Relaxed structures: YSc2In2N5

Films of YSc2In2N5 with (100) faces were cut to different thicknesses. Each has the bulk's composition, and bare surfaces. Indices refer to the conventional cell of the ordered crystal (C2/m). The in-plane lattice was held at the bulk's, and all atoms relaxed.

The (100) surface of YSc2In2N5 (C2/m), 4.7 Å film, relaxed in PBEsol:
10
Lattice="8.0244 0 0 0 3.2877 0 0 0 16.7146" pbc="T T F"
In 3.993 1.644 6.618
N 0.221 1.644 6.827
Sc 1.253 0 7.4
N 5.099 0 7.472
N 2.577 1.644 8.357
Y 6.589 1.644 8.357
N 0.054 0 9.243
Sc 3.901 0 9.315
N 4.933 1.644 9.887
In 1.161 1.644 10.097

The (100) surface of YSc2In2N5 (C2/m), 9.4 Å film, relaxed in PBEsol:
20
Lattice="8.0244 0 0 0 3.2877 0 0 0 21.3935" pbc="T T F"
In 3.894 1.644 6.678
N 0.337 1.644 6.797
N 5.097 0 7.421
Sc 1.249 0 7.516
Y 6.627 1.644 8.12
N 2.649 1.644 8.48
N 7.939 0 9.276
Sc 3.873 0 9.361
N 5.123 1.644 10.189
In 1.196 1.644 10.282
In 6.535 0 11.112
N 2.607 0 11.204
Sc 3.858 1.644 12.033
N 7.816 1.644 12.117
N 5.081 0 12.913
Y 1.104 0 13.274
Sc 6.482 1.644 13.878
N 2.633 1.644 13.973
N 7.393 0 14.597
In 3.837 0 14.715

The (100) surface of YSc2In2N5 (C2/m), 14.0 Å film, relaxed in PBEsol:
30
Lattice="8.0244 0 0 0 3.2877 0 0 0 26.0725" pbc="T T F"
In 3.908 1.644 6.687
N 0.333 1.644 6.792
N 5.104 0 7.427
Sc 1.263 0 7.493
Y 6.638 1.644 8.111
N 2.657 1.644 8.48
N 7.944 0 9.273
Sc 3.879 0 9.389
In 1.195 1.644 10.223
N 5.114 1.644 10.222
In 6.492 0 11.122
N 2.644 0 11.206
Sc 3.88 1.644 12.117
N 7.785 1.644 12.111
Y 1.141 0 13.036
N 5.154 0 13.036
N 2.522 1.644 13.962
Sc 6.428 1.644 13.955
N 7.664 0 14.867
In 3.816 0 14.951
In 1.088 1.644 15.85
N 5.194 1.644 15.851
Sc 6.429 0 16.683
N 2.363 0 16.8
N 7.65 1.644 17.593
Y 3.669 1.644 17.962
Sc 1.02 0 18.579
N 5.203 0 18.646
N 1.949 1.644 19.281
In 6.4 1.644 19.386

The (100) surface of YSc2In2N5 (C2/m), 18.7 Å film, relaxed in PBEsol:
40
Lattice="8.0244 0 0 0 3.2877 0 0 0 30.7515" pbc="T T F"
In 3.916 1.644 6.685
N 0.34 1.644 6.793
N 5.111 0 7.429
Sc 1.272 0 7.495
Y 6.647 1.644 8.111
N 2.663 1.644 8.48
N 7.951 0 9.275
Sc 3.886 0 9.386
In 1.2 1.644 10.225
N 5.119 1.644 10.224
In 6.5 0 11.126
N 2.648 0 11.207
Sc 3.886 1.644 12.103
N 7.789 1.644 12.115
Y 1.137 0 13.039
N 5.16 0 13.037
N 2.523 1.644 13.96
Sc 6.427 1.644 13.986
In 3.821 0 14.892
N 7.658 0 14.894
In 1.038 1.644 15.859
N 5.226 1.644 15.857
N 2.337 0 16.792
Sc 6.457 0 16.765
Y 3.722 1.644 17.712
N 7.724 1.644 17.714
Sc 0.974 0 18.648
N 5.095 0 18.636
N 2.211 1.644 19.545
In 6.384 1.644 19.626
In 3.66 0 20.527
N 7.765 0 20.528
Sc 0.974 1.644 21.365
N 4.934 1.644 21.477
N 2.197 0 22.272
Y 6.237 0 22.641
Sc 3.588 1.644 23.256
N 7.773 1.644 23.322
N 4.52 0 23.959
In 0.944 0 24.066
